Relaxed structures: MgIn2SeS3

A uniaxial stress strained MgIn2SeS3 along [100]. Positive strain is tensile. Indices refer to the conventional cell of the ordered crystal (P1). On the tetragonal axes of the simpler crystal in which S and Se aren't told apart, [100] is of the type <100>. The atoms and the rest of the lattice relaxed, so that the only stress is the imposed one.

MgIn2SeS3 (P1), relaxed in r2SCAN+D4:
7
Lattice="2.7562 5.6154 2.826 -2.841 5.6386 -2.8805 -2.8117 -5.6432 2.877" pbc="T T T"
In -2.875 2.822 -0.04
In -0.062 5.621 -0.022
S -1.563 7.044 1.345
S -4.215 -1.473 1.367
S 1.303 4.158 1.446
Se -1.289 1.532 1.538
Mg -2.877 5.567 2.791

MgIn2SeS3 (P1), +1.2% uniaxial strain along [100], relaxed in r2SCAN:
7
Lattice="2.8009 5.617 2.8279 -2.8966 5.645 -2.8829 -2.8626 -5.645 2.8843" pbc="T T T"
In -2.932 2.829 -0.036
In -0.065 5.614 -0.021
S -4.318 -1.457 1.385
S 1.342 4.168 1.435
S -1.571 7.036 1.356
Se -1.342 1.523 1.533
Mg -2.939 5.586 2.796

MgIn2SeS3 (P1), +1.2% uniaxial strain along [100], relaxed in PBEsol:
7
Lattice="2.7635 5.5639 2.7983 -2.8611 5.5957 -2.8576 -2.8259 -5.5941 2.8606" pbc="T T T"
In -2.894 2.801 -0.035
In -0.065 5.566 -0.027
S -4.231 -1.476 1.343
S -1.586 7 1.307
S 1.287 4.097 1.445
Se -1.289 1.546 1.557
Mg -2.908 5.533 2.77

MgIn2SeS3 (P1), +2.4% uniaxial strain along [100], relaxed in r2SCAN:
7
Lattice="2.8313 5.5967 2.8156 -2.931 5.6238 -2.8658 -2.8964 -5.6223 2.87" pbc="T T T"
In -2.968 2.821 -0.032
In -0.067 5.581 -0.017
S -1.579 7.009 1.349
S -4.379 -1.447 1.378
S 1.364 4.151 1.433
Se -1.37 1.516 1.529
Mg -2.977 5.579 2.785

MgIn2SeS3 (P1), +2.4% uniaxial strain along [100], relaxed in PBEsol:
7
Lattice="2.7931 5.5436 2.787 -2.8952 5.5742 -2.8405 -2.8592 -5.5708 2.8465" pbc="T T T"
In -2.93 2.794 -0.031
In -0.067 5.534 -0.022
S -4.292 -1.465 1.337
S -1.594 6.973 1.301
S 1.308 4.08 1.444
Se -1.317 1.539 1.554
Mg -2.947 5.526 2.759

MgIn2SeS3 (P1), +3.6% uniaxial strain along [100], relaxed in r2SCAN:
7
Lattice="2.8617 5.5768 2.8036 -2.9656 5.6034 -2.8495 -2.9301 -5.6003 2.8564" pbc="T T T"
In -3.004 2.814 -0.029
In -0.068 5.55 -0.014
S -1.587 6.982 1.343
S -4.441 -1.436 1.372
S 1.386 4.136 1.431
Se -1.399 1.508 1.525
Mg -3.015 5.574 2.773

MgIn2SeS3 (P1), +3.6% uniaxial strain along [100], relaxed in PBEsol:
7
Lattice="2.8228 5.5243 2.7759 -2.9293 5.554 -2.824 -2.8926 -5.5489 2.8332" pbc="T T T"
In -2.966 2.787 -0.027
In -0.068 5.503 -0.019
S -4.353 -1.454 1.332
S -1.601 6.947 1.296
S 1.331 4.064 1.443
Se -1.347 1.531 1.55
Mg -2.984 5.521 2.749

MgIn2SeS3 (P1), +3.6% uniaxial strain along [100], relaxed in r2SCAN+D4:
7
Lattice="2.8462 5.554 2.7888 -2.9446 5.5748 -2.8284 -2.9116 -5.5743 2.8325" pbc="T T T"
In -2.983 2.799 -0.029
In -0.066 5.524 -0.011
S -4.396 -1.442 1.345
S -1.589 6.964 1.323
S 1.367 4.107 1.442
Se -1.374 1.511 1.526
Mg -2.992 5.548 2.755

MgIn2SeS3 (P1), +3.6% uniaxial strain along [100], other dimensions held, relaxed in r2SCAN:
7
Lattice="2.8702 5.6382 2.8404 -2.9648 5.667 -2.9003 -2.931 -5.6687 2.8994" pbc="T T T"
In -3 2.841 -0.038
In -0.065 5.62 -0.024
S -4.452 -1.443 1.412
S 1.403 4.204 1.419
S -1.565 7.04 1.378
Se -1.412 1.509 1.523
Mg -3.005 5.617 2.804

MgIn2SeS3 (P1), +3.6% uniaxial strain along [100], other dimensions held, relaxed in PBEsol:
7
Lattice="2.8321 5.5854 2.8096 -2.9289 5.6188 -2.8752 -2.893 -5.6188 2.8752" pbc="T T T"
In -2.961 2.814 -0.038
In -0.065 5.573 -0.03
S -1.579 7.005 1.328
S -4.364 -1.462 1.369
S 1.349 4.133 1.429
Se -1.359 1.532 1.546
Mg -2.973 5.564 2.775
